Relaxed structures: BaSi

Films of BaSi were cut with (001) or (100) faces. Each has the bulk's composition, and bare surfaces. The in-plane lattice was held at the bulk's, and all atoms relaxed.

The (001) surface of BaSi (Cmcm), 10.2 Å film, relaxed in PBEsol (VASP):
10
Lattice="6.4404 0.0046 0 -1.906 4.569 0 0 0 21.1568" pbc="T T F"
Ba 4.036 1.684 6.163
Si 0.628 0.262 6.564
Ba 0.608 2.936 8.473
Si 3.884 4.302 8.489
Si 0.529 0.221 10.578
Ba 3.878 1.618 10.578
Ba 0.608 2.936 12.684
Si 3.884 4.302 12.668
Si 0.628 0.262 14.593
Ba 4.036 1.684 14.994

The (100) surface of BaSi (Cmcm), 9.9 Å film, relaxed in PBEsol (VASP):
16
Lattice="11.8915 0.0001 0 0 4.0817 0 0 0 20.4392" pbc="T T F"
Ba 1.914 1.02 6.377
Ba 9.978 3.061 6.377
Si 5.303 1.02 7.01
Si 6.588 3.061 7.01
Si 11.203 1.02 8.598
Si 0.688 3.061 8.598
Ba 7.67 1.02 9.3
Ba 4.222 3.061 9.3
Ba 1.724 1.02 11.139
Ba 10.168 3.061 11.139
Si 5.258 1.02 11.842
Si 6.634 3.061 11.842
Si 11.249 1.02 13.429
Si 0.643 3.061 13.429
Ba 7.86 1.02 14.062
Ba 4.032 3.061 14.062
